Relaxed structures: CoAl

One point defect at a time was put into CoAl: Al vacancy; Co vacancy; Al-on-Co antisite. The perfect cell has 32 atoms. Its lattice was held, and the atoms relaxed.

A neutral Al vacancy in CoAl (R-3m), 32-atom cell, spin-polarized, relaxed in PBEsol (Quantum ESPRESSO):
{"group": "R-3m", "cell": {"a": 10.714, "c": 11.536}, "sites": [["Al", "9d", 0, 0.5, 0.5], ["Al", "18g", 0, 0.2436, 0.5], ["Al", "18h", 0.085, 0.17, 0.164], ["Co", "3a", 0, 0, 0], ["Co", "9e", 0, 0.5, 0], ["Co", "18f", 0, 0.252, 0], ["Co", "18h", 0.0761, 0.1522, 0.6667]]}

A neutral Co vacancy in CoAl (R-3m), 32-atom cell, spin-polarized, relaxed in PBEsol (Quantum ESPRESSO):
{"group": "R-3m", "cell": {"a": 10.714, "c": 11.536}, "sites": [["Al", "3b", 0, 0, 0.5], ["Al", "9d", 0, 0.5, 0.5], ["Al", "18g", 0, 0.2469, 0.5], ["Al", "18h", 0.0851, 0.1703, 0.1607], ["Co", "9e", 0, 0.5, 0], ["Co", "18f", 0, 0.2592, 0], ["Co", "18h", 0.0815, 0.163, 0.6698]]}

A neutral Al-on-Co antisite in CoAl (R-3m), 32-atom cell, spin-polarized, relaxed in PBEsol (Quantum ESPRESSO):
{"group": "R-3m", "cell": {"a": 10.714, "c": 11.536}, "sites": [["Al", "3a", 0, 0, 0], ["Al", "3b", 0, 0, 0.5], ["Al", "9d", 0, 0.5, 0.5], ["Al", "18g", 0, 0.2499, 0.5], ["Al", "18h", 0.0858, 0.1717, 0.1755], ["Co", "9e", 0, 0.5, 0], ["Co", "18f", 0, 0.2475, 0], ["Co", "18h", 0.0848, 0.1696, 0.6649]]}
